Relaxed structures: HfTiO4

Biaxial strain was applied to HfTiO4 in the (001) plane. Positive strain is tensile. The atoms and the rest of the lattice relaxed, so that the only stress is the imposed one.

HfTiO4 (I-4m2), -0.8% biaxial strain in the (001) plane, relaxed in PBEsol (Quantum ESPRESSO):
{"group": "I-4m2", "cell": {"a": 3.854, "c": 10.152}, "sites": [["Hf", "2d", 0, 0.5, 0.75], ["O", "4e", 0, 0, 0.1943], ["O", "4f", 0, 0.5, 0.538], ["Ti", "2a", 0, 0, 0]]}

HfTiO4 (I-4m2), -1.6% biaxial strain in the (001) plane, relaxed in PBEsol (Quantum ESPRESSO):
{"group": "I-4m2", "cell": {"a": 3.823, "c": 10.268}, "sites": [["Hf", "2d", 0, 0.5, 0.75], ["O", "4e", 0, 0, 0.1928], ["O", "4f", 0, 0.5, 0.5394], ["Ti", "2a", 0, 0, 0]]}

HfTiO4 (I-4m2), -2.4% biaxial strain in the (001) plane, relaxed in PBEsol (Quantum ESPRESSO):
{"group": "I-4m2", "cell": {"a": 3.792, "c": 10.392}, "sites": [["Hf", "2d", 0, 0.5, 0.75], ["O", "4e", 0, 0, 0.1913], ["O", "4f", 0, 0.5, 0.5409], ["Ti", "2a", 0, 0, 0]]}

HfTiO4 (I-4m2), -2.4% biaxial strain in the (001) plane, other dimensions held, relaxed in PBEsol (Quantum ESPRESSO):
{"group": "I-4m2", "cell": {"a": 3.792, "c": 10.041}, "sites": [["Hf", "2d", 0, 0.5, 0.75], ["O", "4e", 0, 0, 0.1944], ["O", "4f", 0, 0.5, 0.5368], ["Ti", "2a", 0, 0, 0]]}
